Relaxed structures: MnFePtNi

Films of MnFePtNi with (110) faces were cut to different thicknesses. Each has the bulk's composition, and bare surfaces. The in-plane lattice was held at the bulk's, and all atoms relaxed.

The (110) surface of MnFePtNi (P4mm), 5.7 Å film, spin-polarized, relaxed in PBEsol:
12
Lattice="6.988 0 0 0 3.7962 0 0 0 16.7962" pbc="T T F"
Mn 3.613 1.898 6.295
Pt 1.704 0 6.472
Ni 5.291 0 6.701
Fe 6.846 1.898 6.694
Mn 3.583 0 8.398
Fe 6.93 0 8.398
Pt 1.861 1.898 8.398
Ni 5.129 1.898 8.398
Ni 5.291 0 10.095
Fe 6.846 1.898 10.103
Pt 1.704 0 10.324
Mn 3.613 1.898 10.501

The (110) surface of MnFePtNi (P4mm), 7.6 Å film, spin-polarized, relaxed in PBEsol:
16
Lattice="6.988 0 0 0 3.7962 0 0 0 18.6943" pbc="T T F"
Mn 3.636 1.898 6.265
Pt 1.645 0 6.487
Ni 5.358 0 6.695
Fe 6.825 1.898 6.734
Mn 3.604 0 8.286
Pt 1.841 1.898 8.371
Ni 5.143 1.898 8.435
Fe 6.889 0 8.512
Fe 6.889 1.898 10.183
Pt 1.841 0 10.323
Ni 5.143 0 10.259
Mn 3.604 1.898 10.408
Fe 6.825 0 11.96
Ni 5.358 1.898 11.999
Pt 1.645 1.898 12.207
Mn 3.636 0 12.429

The (110) surface of MnFePtNi (P4mm), 9.5 Å film, spin-polarized, relaxed in PBEsol:
20
Lattice="6.988 0 0 0 3.7962 0 0 0 20.5924" pbc="T T F"
Mn 3.637 1.898 6.31
Pt 1.659 0 6.486
Ni 5.342 0 6.694
Fe 6.815 1.898 6.67
Mn 3.61 0 8.313
Pt 1.778 1.898 8.373
Ni 5.219 1.898 8.445
Fe 6.877 0 8.481
Pt 1.772 0 10.296
Ni 5.209 0 10.296
Mn 3.623 1.898 10.296
Fe 6.87 1.898 10.296
Fe 6.877 0 12.111
Ni 5.219 1.898 12.147
Pt 1.778 1.898 12.219
Mn 3.61 0 12.279
Ni 5.342 0 13.899
Fe 6.815 1.898 13.923
Pt 1.659 0 14.107
Mn 3.637 1.898 14.282

The (110) surface of MnFePtNi (P4mm), 11.4 Å film, spin-polarized, relaxed in PBEsol:
24
Lattice="6.988 0 0 0 3.7962 0 0 0 22.4905" pbc="T T F"
Mn 3.638 1.898 6.325
Pt 1.67 0 6.489
Ni 5.324 0 6.708
Fe 6.812 1.898 6.681
Mn 3.605 0 8.342
Pt 1.782 1.898 8.376
Fe 6.881 0 8.467
Ni 5.213 1.898 8.45
Pt 1.733 0 10.299
Ni 5.256 0 10.31
Mn 3.631 1.898 10.305
Fe 6.865 1.898 10.276
Mn 3.631 0 12.186
Fe 6.865 0 12.215
Pt 1.733 1.898 12.192
Ni 5.256 1.898 12.181
Ni 5.213 0 14.04
Fe 6.881 1.898 14.024
Pt 1.782 0 14.114
Mn 3.605 1.898 14.149
Fe 6.812 0 15.81
Ni 5.324 1.898 15.783
Pt 1.67 1.898 16.002
Mn 3.638 0 16.165
